Relaxed structures: RhNi4Al5

In RhNi4Al5, every Ni atom was replaced by Cu, Ir or Pt. Each began in the structure of RhNi4Al5, and the atoms and the lattice relaxed within its symmetry.

RhNi4Al5 (P4/mmm), relaxed in LAK (VASP):
{"group": "P4/mmm", "cell": {"a": 2.916, "c": 14.593}, "sites": [["Al", "1d", 0.5, 0.5, 0.5], ["Al", "2h", 0.5, 0.5, 0.1069], ["Al", "2h", 0.5, 0.5, 0.3032], ["Ni", "2g", 0, 0, 0.2046], ["Ni", "2g", 0, 0, 0.4019], ["Rh", "1a", 0, 0, 0]]}

RhCu4Al5 (P4/mmm), unstable to distortion according to a learned potential, relaxed in PBEsol (our DFT code):
{"group": "P4/mmm", "cell": {"a": 3.028, "c": 14.167}, "sites": [["Al", "1d", 0.5, 0.5, 0.5], ["Al", "2h", 0.5, 0.5, 0.1001], ["Al", "2h", 0.5, 0.5, 0.3011], ["Cu", "2g", 0, 0, 0.2027], ["Cu", "2g", 0, 0, 0.4029], ["Rh", "1a", 0, 0, 0]]}

RhCu4Al5 (P4/mmm), unstable to distortion according to a learned potential, relaxed in LAK (VASP):
{"group": "P4/mmm", "cell": {"a": 2.992, "c": 14.954}, "sites": [["Al", "1d", 0.5, 0.5, 0.5], ["Al", "2h", 0.5, 0.5, 0.0986], ["Al", "2h", 0.5, 0.5, 0.2992], ["Cu", "2g", 0, 0, 0.2017], ["Cu", "2g", 0, 0, 0.4008], ["Rh", "1a", 0, 0, 0]]}

RhIr4Al5 (P4/mmm), relaxed in LAK (VASP):
{"group": "P4/mmm", "cell": {"a": 3.002, "c": 15.018}, "sites": [["Al", "1d", 0.5, 0.5, 0.5], ["Al", "2h", 0.5, 0.5, 0.0987], ["Al", "2h", 0.5, 0.5, 0.2994], ["Ir", "2g", 0, 0, 0.1997], ["Ir", "2g", 0, 0, 0.4], ["Rh", "1a", 0, 0, 0]]}

RhPt4Al5 (P4/mmm), relaxed in PBEsol (our DFT code):
{"group": "P4/mmm", "cell": {"a": 3.008, "c": 15.579}, "sites": [["Al", "1d", 0.5, 0.5, 0.5], ["Al", "2h", 0.5, 0.5, 0.0952], ["Al", "2h", 0.5, 0.5, 0.2971], ["Pt", "2g", 0, 0, 0.1952], ["Pt", "2g", 0, 0, 0.399], ["Rh", "1a", 0, 0, 0]]}

RhPt4Al5 (P4/mmm), relaxed in LAK (VASP):
{"group": "P4/mmm", "cell": {"a": 3.036, "c": 15.649}, "sites": [["Al", "1d", 0.5, 0.5, 0.5], ["Al", "2h", 0.5, 0.5, 0.0964], ["Al", "2h", 0.5, 0.5, 0.2976], ["Pt", "2g", 0, 0, 0.1957], ["Pt", "2g", 0, 0, 0.3991], ["Rh", "1a", 0, 0, 0]]}

RhPt4Al5 (P4/mmm), held on the lattice of RhNi4Al5, relaxed in r2SCAN (our DFT code):
{"group": "P4/mmm", "cell": {"a": 2.885, "c": 14.486}, "sites": [["Al", "1d", 0.5, 0.5, 0.5], ["Al", "2h", 0.5, 0.5, 0.0951], ["Al", "2h", 0.5, 0.5, 0.2969], ["Pt", "2g", 0, 0, 0.1956], ["Pt", "2g", 0, 0, 0.3975], ["Rh", "1a", 0, 0, 0]]}

RhPt4Al5 (P4/mmm), held on the lattice of RhNi4Al5, relaxed in PBEsol (our DFT code):
{"group": "P4/mmm", "cell": {"a": 2.882, "c": 14.481}, "sites": [["Al", "1d", 0.5, 0.5, 0.5], ["Al", "2h", 0.5, 0.5, 0.095], ["Al", "2h", 0.5, 0.5, 0.2969], ["Pt", "2g", 0, 0, 0.1956], ["Pt", "2g", 0, 0, 0.3976], ["Rh", "1a", 0, 0, 0]]}

RhPt4Al5 (P4/mmm), held on the lattice of RhNi4Al5, relaxed in LAK (VASP):
{"group": "P4/mmm", "cell": {"a": 2.916, "c": 14.59}, "sites": [["Al", "1d", 0.5, 0.5, 0.5], ["Al", "2h", 0.5, 0.5, 0.0959], ["Al", "2h", 0.5, 0.5, 0.2971], ["Pt", "2g", 0, 0, 0.1959], ["Pt", "2g", 0, 0, 0.3974], ["Rh", "1a", 0, 0, 0]]}
